Computed properties of YScSe (P4/nmm)

YScSe was modelled from YScTe (P4/nmm) by replacing Te by Se.

We optimised the atoms and lattice with plane-wave r2SCAN in VASP, keeping the symmetry. We then ran the hybrid HSE03 (VASP) on the result. For comparison we relaxed it with PBEsol (VASP) and the machine-learned potential PET-MAD-S 1.6.

Computing times, on virtual CPUs of a shared Intel Xeon server
Method | k-points | One run
r2SCAN (VASP) | 9×9×5 | not given
r2SCAN (GPAW) | 9×9×5 | 11 min on 2 CPUs
PBEsol (VASP) | 9×9×5 | not given
SCAN (GPAW) | 9×9×5 | 13 min on 2 CPUs
HSE03 (VASP) | 8×8×4 | not given
PET-MAD-S 1.6 | n/a | under 1 s on 1 CPU
One run is the wall time to compute the 6-atom cell from scratch, at fixed geometry with those k-points, plus any analysis of its bands, orbitals and charges, which differs between methods. HSE03 (VASP) takes its exact exchange from every second k-point along each axis.

HSE03 tends to make a metal's bands too wide and its moments too large, so a GGA is often nearer to measurement. HSE03 is the screened hybrid HSE with about the range that was first printed for it, which is shorter than HSE06's. The density of states is a broadened average over interpolated bands, and can be 20% or more from the value at the Fermi level itself.

The crystal is tetragonal (P4/nmm). Its primitive cell in JSON:
{"lattice_angstrom": [[4.0418, 0.0, 0.0], [0.0, 4.0418, 0.0], [0.0, 0.0, 8.0481]], "species": ["Sc", "Sc", "Y", "Y", "Se", "Se"], "fractional": [[0.0, 0.0, 0.0], [0.5, 0.5, 0.0], [0.5, 0.0, 0.3627], [0.0, 0.5, 0.6373], [0.5, 0.0, 0.7437], [0.0, 0.5, 0.2563]]}

Property | r2SCAN | HSE03 | PBEsol | PET-MAD-S 1.6
Formation energy (eV/atom) | −1.196 | n/a | −1.144 | −1.199
Volume per atom (Å³) | 21.91 | n/a | 21.07 | 21.92
Bulk modulus (GPa) | 77 | n/a | 80 | 70
Density of states at E_F (states/eV per atom) | 0.76 | 0.58 | 0.80 | n/a
Shear modulus (GPa) | 50 | n/a | 49 | 35
Debye temperature from elasticity (K) | 359 | n/a | 353 | 304
Highest phonon at Γ (cm⁻¹) | n/a | n/a | 299 | 316

It has no band gap in r2SCAN, and the states at the Fermi level are mainly Sc d. It has none in HSE03 either. The hybrid HSE06 in the program VASP has no result, as it failed a test of convergence.

At 0 K, PBEsol finds no imaginary vibration at the zone centre.